Relaxed structures: Zr4RhCu3

In Zr4RhCu3, one Rh atom in 4 was replaced by Pt or Au. All runs used one cell of 32 atoms, in which the atoms and the lattice relaxed.

Zr4RhCu3 (R-3m), relaxed in r2SCAN:
{"group": "R-3m", "cell": {"a": 4.608, "c": 22.673}, "sites": [["Cu", "3b", 0, 0, 0.5], ["Cu", "6c", 0, 0, 0.2448], ["Rh", "3a", 0, 0, 0], ["Zr", "6c", 0, 0, 0.1241], ["Zr", "6c", 0, 0, 0.3745]]}

Zr4RhCu3 (R-3m), relaxed in PBEsol:
{"group": "R-3m", "cell": {"a": 4.571, "c": 22.446}, "sites": [["Cu", "3b", 0, 0, 0.5], ["Cu", "6c", 0, 0, 0.2455], ["Rh", "3a", 0, 0, 0], ["Zr", "6c", 0, 0, 0.1241], ["Zr", "6c", 0, 0, 0.3745]]}

Zr4RhCu3 (R-3m), relaxed in r2SCAN+SOC:
{"group": "R-3m", "cell": {"a": 4.607, "c": 22.687}, "sites": [["Cu", "3b", 0, 0, 0.5], ["Cu", "6c", 0, 0, 0.2446], ["Rh", "3a", 0, 0, 0], ["Zr", "6c", 0, 0, 0.124], ["Zr", "6c", 0, 0, 0.3744]]}

Zr4RhCu3 (R-3m), relaxed in HSE06:
{"group": "R-3m", "cell": {"a": 4.616, "c": 22.694}, "sites": [["Cu", "3b", 0, 0, 0.5], ["Cu", "6c", 0, 0, 0.244], ["Rh", "3a", 0, 0, 0], ["Zr", "6c", 0, 0, 0.1235], ["Zr", "6c", 0, 0, 0.3742]]}

Zr4RhCu3 (R-3m), relaxed in HSEsol:
{"group": "R-3m", "cell": {"a": 4.575, "c": 22.479}, "sites": [["Cu", "3b", 0, 0, 0.5], ["Cu", "6c", 0, 0, 0.2444], ["Rh", "3a", 0, 0, 0], ["Zr", "6c", 0, 0, 0.1237], ["Zr", "6c", 0, 0, 0.3743]]}

Pt substituting for Rh in Zr4RhCu3 (R-3m), 1 in 4, relaxed in r2SCAN:
{"group": "R-3m", "cell": {"a": 9.221, "c": 22.746}, "sites": [["Cu", "3b", 0, 0, 0.5], ["Cu", "6c", 0, 0, 0.2442], ["Cu", "9d", 0, 0.5, 0.5], ["Cu", "18h", 0.0005, 0.5002, 0.2441], ["Pt", "3a", 0, 0, 0], ["Rh", "9e", 0, 0.5, 0], ["Zr", "6c", 0, 0, 0.1249], ["Zr", "6c", 0, 0, 0.3747], ["Zr", "18h", 0.0005, 0.5003, 0.1241], ["Zr", "18h", 0.0028, 0.5014, 0.3747]]}

Pt substituting for Rh in Zr4RhCu3 (R-3m), 1 in 4, relaxed in PBEsol:
{"group": "R-3m", "cell": {"a": 9.151, "c": 22.493}, "sites": [["Cu", "3b", 0, 0, 0.5], ["Cu", "6c", 0, 0, 0.245], ["Cu", "9d", 0, 0.5, 0.5], ["Cu", "18h", 0.0005, 0.5002, 0.7548], ["Pt", "3a", 0, 0, 0], ["Rh", "9e", 0, 0.5, 0], ["Zr", "6c", 0, 0, 0.1251], ["Zr", "6c", 0, 0, 0.3748], ["Zr", "18h", 0.0008, 0.5004, 0.1241], ["Zr", "18h", 0.003, 0.5015, 0.3746]]}

Pt substituting for Rh in Zr4RhCu3 (R-3m), 1 in 4, relaxed in r2SCAN+SOC:
{"group": "R-3m", "cell": {"a": 9.219, "c": 22.752}, "sites": [["Cu", "3b", 0, 0, 0.5], ["Cu", "6c", 0, 0, 0.2441], ["Cu", "9d", 0, 0.5, 0.5], ["Cu", "18h", 0.0011, 0.5006, 0.2439], ["Pt", "3a", 0, 0, 0], ["Rh", "9e", 0, 0.5, 0], ["Zr", "6c", 0, 0, 0.1247], ["Zr", "6c", 0, 0, 0.3746], ["Zr", "18h", 0.0003, 0.5002, 0.124], ["Zr", "18h", 0.0025, 0.5012, 0.3746]]}

Pt substituting for Rh in Zr4RhCu3 (R-3m), 1 in 4, relaxed in HSE06:
{"group": "R-3m", "cell": {"a": 9.24, "c": 22.754}, "sites": [["Cu", "3b", 0, 0, 0.5], ["Cu", "6c", 0, 0, 0.2434], ["Cu", "9d", 0, 0.5, 0.5], ["Cu", "18h", 0.0003, 0.5001, 0.2436], ["Pt", "3a", 0, 0, 0], ["Rh", "9e", 0, 0.5, 0], ["Zr", "6c", 0, 0, 0.1243], ["Zr", "6c", 0, 0, 0.3745], ["Zr", "18h", 0.0005, 0.5003, 0.1236], ["Zr", "18h", 0.0032, 0.5016, 0.3744]]}

Pt substituting for Rh in Zr4RhCu3 (R-3m), 1 in 4, relaxed in HSEsol:
{"group": "R-3m", "cell": {"a": 9.157, "c": 22.535}, "sites": [["Cu", "3b", 0, 0, 0.5], ["Cu", "6c", 0, 0, 0.2438], ["Cu", "9d", 0, 0.5, 0.5], ["Cu", "18h", 0.0001, 0.5001, 0.7559], ["Pt", "3a", 0, 0, 0], ["Rh", "9e", 0, 0.5, 0], ["Zr", "6c", 0, 0, 0.1247], ["Zr", "6c", 0, 0, 0.3746], ["Zr", "18h", 0.0007, 0.5003, 0.1238], ["Zr", "18h", 0.0033, 0.5017, 0.3746]]}

Au substituting for Rh in Zr4RhCu3 (R-3m), 1 in 4, relaxed in r2SCAN:
{"group": "R-3m", "cell": {"a": 9.235, "c": 22.787}, "sites": [["Au", "3a", 0, 0, 0], ["Cu", "3b", 0, 0, 0.5], ["Cu", "6c", 0, 0, 0.2438], ["Cu", "9d", 0, 0.5, 0.5], ["Cu", "18h", 0.0058, 0.5029, 0.7547], ["Rh", "9e", 0, 0.5, 0], ["Zr", "6c", 0, 0, 0.1268], ["Zr", "6c", 0, 0, 0.3757], ["Zr", "18h", 0.0032, 0.5016, 0.1244], ["Zr", "18h", 0.0087, 0.5044, 0.375]]}

Au substituting for Rh in Zr4RhCu3 (R-3m), 1 in 4, relaxed in PBEsol:
{"group": "R-3m", "cell": {"a": 9.164, "c": 22.532}, "sites": [["Au", "3a", 0, 0, 0], ["Cu", "3b", 0, 0, 0.5], ["Cu", "6c", 0, 0, 0.2448], ["Cu", "9d", 0, 0.5, 0.5], ["Cu", "18h", 0.0069, 0.5034, 0.7536], ["Rh", "9e", 0, 0.5, 0], ["Zr", "6c", 0, 0, 0.1271], ["Zr", "6c", 0, 0, 0.3758], ["Zr", "18h", 0.0034, 0.5017, 0.1244], ["Zr", "18h", 0.0087, 0.5043, 0.375]]}

Au substituting for Rh in Zr4RhCu3 (R-3m), 1 in 4, relaxed in r2SCAN+SOC:
{"group": "R-3m", "cell": {"a": 9.233, "c": 22.791}, "sites": [["Au", "3a", 0, 0, 0], ["Cu", "3b", 0, 0, 0.5], ["Cu", "6c", 0, 0, 0.2438], ["Cu", "9d", 0, 0.5, 0.5], ["Cu", "18h", 0.0047, 0.5023, 0.755], ["Rh", "9e", 0, 0.5, 0], ["Zr", "6c", 0, 0, 0.1266], ["Zr", "6c", 0, 0, 0.3755], ["Zr", "18h", 0.0028, 0.5014, 0.1243], ["Zr", "18h", 0.0082, 0.5041, 0.3749]]}

Au substituting for Rh in Zr4RhCu3 (R-3m), 1 in 4, relaxed in HSE06:
{"group": "R-3m", "cell": {"a": 9.254, "c": 22.815}, "sites": [["Au", "3a", 0, 0, 0], ["Cu", "3b", 0, 0, 0.5], ["Cu", "6c", 0, 0, 0.2433], ["Cu", "9d", 0, 0.5, 0.5], ["Cu", "18h", 0.0052, 0.5026, 0.7555], ["Rh", "9e", 0, 0.5, 0], ["Zr", "6c", 0, 0, 0.1267], ["Zr", "6c", 0, 0, 0.3754], ["Zr", "18h", 0.0029, 0.5015, 0.1238], ["Zr", "18h", 0.0096, 0.5048, 0.3747]]}

Au substituting for Rh in Zr4RhCu3 (R-3m), 1 in 4, relaxed in HSEsol:
{"group": "R-3m", "cell": {"a": 9.17, "c": 22.59}, "sites": [["Au", "3a", 0, 0, 0], ["Cu", "3b", 0, 0, 0.5], ["Cu", "6c", 0, 0, 0.2437], ["Cu", "9d", 0, 0.5, 0.5], ["Cu", "18h", 0.0057, 0.5029, 0.755], ["Rh", "9e", 0, 0.5, 0], ["Zr", "6c", 0, 0, 0.1269], ["Zr", "6c", 0, 0, 0.3756], ["Zr", "18h", 0.0031, 0.5015, 0.124], ["Zr", "18h", 0.0094, 0.5047, 0.3749]]}
